Relaxed structures: NaLiTaNbO6

One point defect at a time was put into NaLiTaNbO6: Li vacancy; Nb vacancy. The perfect cell has 40 atoms. Its lattice was held, and the atoms relaxed.

A neutral Nb vacancy in NaLiTaNbO6 (R3), 40-atom cell, spin-polarized, relaxed in PBEsol (VASP):
{"group": "R3", "cell": {"a": 10.562, "c": 14.848}, "sites": [["Li", "3a", 0, 0, 0.6832], ["Li", "9b", 0.1698, 0.3408, 0.9785], ["Na", "3a", 0, 0, 0.3593], ["Na", "9b", 0.0009, 0.5039, 0.3662], ["Nb", "9b", 0.0001, 0.501, 0.8516], ["O", "9b", 0.0051, 0.8116, 0.5787], ["O", "9b", 0.0055, 0.3231, 0.5709], ["O", "9b", 0.0153, 0.8582, 0.2365], ["O", "9b", 0.0408, 0.1771, 0.0859], ["O", "9b", 0.0481, 0.6746, 0.0876], ["O", "9b", 0.1262, 0.6795, 0.574], ["O", "9b", 0.1477, 0.4678, 0.0923], ["O", "9b", 0.1688, 0.0329, 0.749], ["Ta", "3a", 0, 0, 0.1443], ["Ta", "9b", 0.1641, 0.3414, 0.4825]]}
